Relaxed structures: IrTe6I3

In IrTe6I3, every I atom was replaced by Cl or Br. Each began in the structure of IrTe6I3, and the atoms and the lattice relaxed within its symmetry.

IrTe6I3 (R-3c), relaxed in LDA (SIESTA):
{"group": "R-3c", "cell": {"a": 15.012, "c": 9.967}, "sites": [["I", "18e", 0, 0.2773, 0.75], ["Ir", "6a", 0, 0, 0.25], ["Te", "36f", 0.0708, 0.1689, 0.0968]]}

IrTe6Cl3 (R-3c), relaxed in r2SCAN+rVV10 (VASP):
{"group": "R-3c", "cell": {"a": 14.415, "c": 9.734}, "sites": [["Cl", "18e", 0, 0.2685, 0.75], ["Ir", "6a", 0, 0, 0.25], ["Te", "36f", 0.0786, 0.1764, 0.095]]}

IrTe6Cl3 (R-3c), relaxed in rev-vdW-DF2 (VASP):
{"group": "R-3c", "cell": {"a": 14.382, "c": 9.784}, "sites": [["Cl", "18e", 0, 0.2708, 0.75], ["Ir", "6a", 0, 0, 0.25], ["Te", "36f", 0.0789, 0.1776, 0.0958]]}

IrTe6Cl3 (R-3c), relaxed in LDA (SIESTA):
{"group": "R-3c", "cell": {"a": 14.049, "c": 9.672}, "sites": [["Cl", "18e", 0, 0.2769, 0.75], ["Ir", "6a", 0, 0, 0.25], ["Te", "36f", 0.0815, 0.1818, 0.0958]]}

IrTe6Br3 (R-3c), relaxed in LDA (SIESTA):
{"group": "R-3c", "cell": {"a": 14.391, "c": 9.783}, "sites": [["Br", "18e", 0, 0.2785, 0.75], ["Ir", "6a", 0, 0, 0.25], ["Te", "36f", 0.0774, 0.1771, 0.0959]]}

IrTe6Br3 (R-3c), held on the lattice of IrTe6I3, relaxed in r2SCAN+rVV10 (VASP):
{"group": "R-3c", "cell": {"a": 15.478, "c": 10.015}, "sites": [["Br", "18e", 0, 0.2593, 0.75], ["Ir", "6a", 0, 0, 0.25], ["Te", "36f", 0.0726, 0.1638, 0.0954]]}

IrTe6Br3 (R-3c), held on the lattice of IrTe6I3, relaxed in rev-vdW-DF2 (VASP):
{"group": "R-3c", "cell": {"a": 15.394, "c": 10.052}, "sites": [["Br", "18e", 0, 0.2625, 0.75], ["Ir", "6a", 0, 0, 0.25], ["Te", "36f", 0.0732, 0.1655, 0.0962]]}

IrTe6Br3 (R-3c), held on the lattice of IrTe6I3, relaxed in LDA (SIESTA):
{"group": "R-3c", "cell": {"a": 15.014, "c": 9.968}, "sites": [["Br", "18e", 0, 0.2685, 0.75], ["Ir", "6a", 0, 0, 0.25], ["Te", "36f", 0.076, 0.1698, 0.0963]]}
